Relaxed structures: SrB2O3F2

In SrB2O3F2, every Sr atom was replaced by Ca or Sn. Each began in the structure of SrB2O3F2, and the atoms and the lattice relaxed within its symmetry.

SrB2O3F2 (P31m), relaxed in HSE06 (VASP):
{"group": "P31m", "cell": {"a": 4.468, "c": 4.639}, "sites": [["B", "2b", "1/3", "2/3", 0.4551], ["F", "2b", "1/3", "2/3", 0.784], ["O", "3c", 0, 0.3887, 0.3689], ["Sr", "1a", 0, 0, 0.9685]]}

SrB2O3F2 (P31m), relaxed in PBEsol (VASP):
{"group": "P31m", "cell": {"a": 4.459, "c": 4.567}, "sites": [["B", "2b", "1/3", "2/3", 0.4541], ["F", "2b", "1/3", "2/3", 0.7916], ["O", "3c", 0, 0.3828, 0.3683], ["Sr", "1a", 0, 0, 0.9572]]}

SrB2O3F2 (P31m), relaxed in r2SCAN (VASP):
{"group": "P31m", "cell": {"a": 4.459, "c": 4.58}, "sites": [["B", "2b", "1/3", "2/3", 0.4533], ["F", "2b", "1/3", "2/3", 0.7921], ["O", "3c", 0, 0.3841, 0.3699], ["Sr", "1a", 0, 0, 0.953]]}

SrB2O3F2 (P31m), relaxed in WC (GPAW):
{"group": "P31m", "cell": {"a": 4.449, "c": 4.546}, "sites": [["B", "2b", "1/3", "2/3", 0.4544], ["F", "2b", "1/3", "2/3", 0.7924], ["O", "3c", 0, 0.3819, 0.3682], ["Sr", "1a", 0, 0, 0.955]]}

SrB2O3F2 (P31m), relaxed in LDA (SIESTA):
{"group": "P31m", "cell": {"a": 4.404, "c": 4.434}, "sites": [["B", "2b", "1/3", "2/3", 0.4536], ["F", "2b", "1/3", "2/3", 0.8011], ["O", "3c", 0, 0.3762, 0.3688], ["Sr", "1a", 0, 0, 0.9377]]}

CaB2O3F2 (P31m), relaxed in PBEsol (VASP):
{"group": "P31m", "cell": {"a": 4.397, "c": 4.433}, "sites": [["B", "2b", "1/3", "2/3", 0.4513], ["Ca", "1a", 0, 0, 0.9804], ["F", "2b", "1/3", "2/3", 0.7948], ["O", "3c", 0, 0.374, 0.3602]]}

CaB2O3F2 (P31m), relaxed in r2SCAN (VASP):
{"group": "P31m", "cell": {"a": 4.391, "c": 4.429}, "sites": [["B", "2b", "1/3", "2/3", 0.4505], ["Ca", "1a", 0, 0, 0.9698], ["F", "2b", "1/3", "2/3", 0.7972], ["O", "3c", 0, 0.3738, 0.3627]]}

CaB2O3F2 (P31m), relaxed in WC (GPAW):
{"group": "P31m", "cell": {"a": 4.387, "c": 4.415}, "sites": [["B", "2b", "1/3", "2/3", 0.4517], ["Ca", "1a", 0, 0, 0.9781], ["F", "2b", "1/3", "2/3", 0.7955], ["O", "3c", 0, 0.3732, 0.3603]]}

SnB2O3F2 (P31m), relaxed in HSE06 (VASP):
{"group": "P31m", "cell": {"a": 4.51, "c": 4.892}, "sites": [["B", "2b", "1/3", "2/3", 0.4588], ["F", "2b", "1/3", "2/3", 0.7479], ["O", "3c", 0, 0.396, 0.3568], ["Sn", "1a", 0, 0, 0.0694]]}

SnB2O3F2 (P31m), relaxed in PBEsol (VASP):
{"group": "P31m", "cell": {"a": 4.51, "c": 4.716}, "sites": [["B", "2b", "1/3", "2/3", 0.458], ["F", "2b", "1/3", "2/3", 0.7627], ["O", "3c", 0, 0.3937, 0.3546], ["Sn", "1a", 0, 0, 0.0482]]}

SnB2O3F2 (P31m), relaxed in r2SCAN (VASP):
{"group": "P31m", "cell": {"a": 4.511, "c": 4.732}, "sites": [["B", "2b", "1/3", "2/3", 0.458], ["F", "2b", "1/3", "2/3", 0.7604], ["O", "3c", 0, 0.3934, 0.3551], ["Sn", "1a", 0, 0, 0.0515]]}

SnB2O3F2 (P31m), relaxed in WC (GPAW):
{"group": "P31m", "cell": {"a": 4.5, "c": 4.693}, "sites": [["B", "2b", "1/3", "2/3", 0.4585], ["F", "2b", "1/3", "2/3", 0.7629], ["O", "3c", 0, 0.3929, 0.3541], ["Sn", "1a", 0, 0, 0.0483]]}

SnB2O3F2 (P31m), relaxed in LDA (SIESTA):
{"group": "P31m", "cell": {"a": 4.459, "c": 4.5}, "sites": [["B", "2b", "1/3", "2/3", 0.4574], ["F", "2b", "1/3", "2/3", 0.7801], ["O", "3c", 0, 0.3897, 0.3548], ["Sn", "1a", 0, 0, 0.014]]}

CaB2O3F2 (P31m), held on the lattice of SrB2O3F2, relaxed in HSE06 (VASP):
{"group": "P31m", "cell": {"a": 4.468, "c": 4.64}, "sites": [["B", "2b", "1/3", "2/3", 0.453], ["Ca", "1a", 0, 0, 0.0173], ["F", "2b", "1/3", "2/3", 0.7757], ["O", "3c", 0, 0.3888, 0.3596]]}

CaB2O3F2 (P31m), held on the lattice of SrB2O3F2, relaxed in PBEsol (VASP):
{"group": "P31m", "cell": {"a": 4.459, "c": 4.567}, "sites": [["B", "2b", "1/3", "2/3", 0.4522], ["Ca", "1a", 0, 0, 0.007], ["F", "2b", "1/3", "2/3", 0.7831], ["O", "3c", 0, 0.3832, 0.3586]]}

CaB2O3F2 (P31m), held on the lattice of SrB2O3F2, relaxed in r2SCAN (VASP):
{"group": "P31m", "cell": {"a": 4.459, "c": 4.58}, "sites": [["B", "2b", "1/3", "2/3", 0.4516], ["Ca", "1a", 0, 0, 0.9978], ["F", "2b", "1/3", "2/3", 0.7846], ["O", "3c", 0, 0.3837, 0.3611]]}

CaB2O3F2 (P31m), held on the lattice of SrB2O3F2, relaxed in WC (GPAW):
{"group": "P31m", "cell": {"a": 4.448, "c": 4.547}, "sites": [["B", "2b", "1/3", "2/3", 0.4526], ["Ca", "1a", 0, 0, 0.0045], ["F", "2b", "1/3", "2/3", 0.7839], ["O", "3c", 0, 0.3823, 0.3586]]}
